La2Co2AlSi (P4mm)

This crystal was derived from La2Co2GeSi (P4mm) by replacing Ge by Al.

Structure relaxed by r2SCAN in our DFT code. Also run on that structure: PBEsol+SOC (VASP). Relaxed separately: PBEsol (our DFT code) and the machine-learned potential MACE-MPA-0.

Computing times, on virtual CPUs of a shared AMD EPYC server
Method | k-points | One run
r2SCAN (our DFT code) | 10×10×6 | 97 s on 1 CPU
PBEsol (our DFT code) | 10×10×6 | 50 s on 1 CPU
PBEsol+SOC (VASP) | 10×10×6 | not given
r2SCAN+rVV10 (our DFT code) | 10×10×6 | 67 s on 1 CPU
MACE-MPA-0 | n/a | under 1 s on 1 CPU
PBEsol+DMFT (w2dynamics) | 8×8×6 | not given
One run is the wall time to compute the 6-atom cell from scratch, at fixed geometry with those k-points, plus any analysis of its bands, orbitals and charges, which differs between methods. DMFT's k-points and times are for primitive cells, which can have fewer atoms, and one run covers its bands and all the iterations of its loop.

The properties listed below are for a state with no moment on Co. The density of states is a broadened average over interpolated bands, and can be 20% or more from the value at the Fermi level itself.

{"space_group": "P4mm (No. 99)", "abc_angstrom": [4.075, 4.075, 7.477], "angles": [90, 90, 90], "sites": [["Si", "1b", 0.5, 0.5, 0.8417], ["Co", "2c", 0, 0.5, 0.6975], ["Al", "1a", 0, 0, 0.5285], ["La", "1a", 0, 0, 0.992], ["La", "1b", 0.5, 0.5, 0.3782]]}

At 0 K, r2SCAN finds no imaginary vibration at the zone centre.

Property | Method and value
Formation energy (eV/atom) | r2SCAN gives −0.464, PBEsol gives −0.528, MACE-MPA-0 gives −0.514
Volume per atom (Å³) | r2SCAN gives 20.70, PBEsol gives 19.78, MACE-MPA-0 gives 20.87
Bulk modulus (GPa) | PBEsol gives 63, MACE-MPA-0 gives 40
Density of states at E_F (states/eV per atom) | r2SCAN gives 0.55, PBEsol gives 0.65, PBEsol+SOC gives 0.69
Shear modulus (GPa) | PBEsol gives 35, MACE-MPA-0 gives 24
Debye temperature from elasticity (K) | PBEsol gives 287, MACE-MPA-0 gives 242
Highest phonon at Γ (cm⁻¹) | r2SCAN gives 358, PBEsol gives 365, MACE-MPA-0 gives 306

It has no band gap in r2SCAN, and the states at the Fermi level are mainly La d and Co d. PBEsol in the program GPAW has no result, as it didn't converge within the allowed steps. Dynamical mean-field theory (PBEsol+DMFT in w2dynamics; U = 7.3 eV and J = 0.88 eV on Co d; no 4f states) describes the paramagnet at 600 K. Such results depend on U and J. The paramagnet is a Fermi liquid. It has a mass enhancement of 1.2 and no large unscreened d moment.